Trigonal In4BP3Sb2 from first principles

This crystal was built from In4GaP3Sb2 (R3m; itself made from InP by substitution) by replacing Ga by B.

PBEsol: plane-wave DFT (VASP), gave the structure
PET-MAD-S 1.6: machine-learned potential, relaxed for itself

Computing times, on virtual CPUs of a shared server
Method | k-points | One run
PBEsol (VASP) | 9×9×9 | 3 min on 8 CPUs
PET-MAD-S 1.6 | n/a | under 1 s on 1 CPU
One run is the wall time to compute the 10-atom cell from scratch, at fixed geometry with those k-points, plus any analysis of its bands, orbitals and charges, which differs between methods.

A machine-learned potential finds that this structure, once disturbed, distorts and gains at least 171 meV per atom. The density of states is a broadened average over interpolated bands, and can be 20% or more from the value at the Fermi level itself. The formation energy's elemental references include orthorhombic P.

The crystal is trigonal (R3m). Its primitive cell in extended XYZ format, in Å:
10
Lattice="-2.0748 -3.5937 0 -4.1496 0 0 2.0748 1.1979 -17.4162" pbc="T T T"
P -4.15 -2.396 -14.432
P 0 0 -7.915
P -4.15 -2.396 -4.508
B -2.075 -1.198 -13.966
In -4.15 -2.396 -16.939
In 0 0 -10.431
In -4.15 -2.396 -7.052
In -2.075 -1.198 -3.642
Sb -2.075 -1.198 -11.706
Sb -2.075 -1.198 -0.842

Formation energy (eV/atom): PBEsol gives 0.217, PET-MAD-S 1.6 gives 0.085
Volume per atom (Å³): PBEsol gives 25.97, PET-MAD-S 1.6 gives 26.31
Density of states at E_F (states/eV per atom): PBEsol gives 0.16

It has no band gap in PBEsol. Local-orbital vdW-DF2 in the program SIESTA disagrees on the volume per atom, giving 30.32 Å³.

At 0 K, PET-MAD-S 1.6 finds almost no stiffness against one strain. In PBEsol it is unstable against its elements.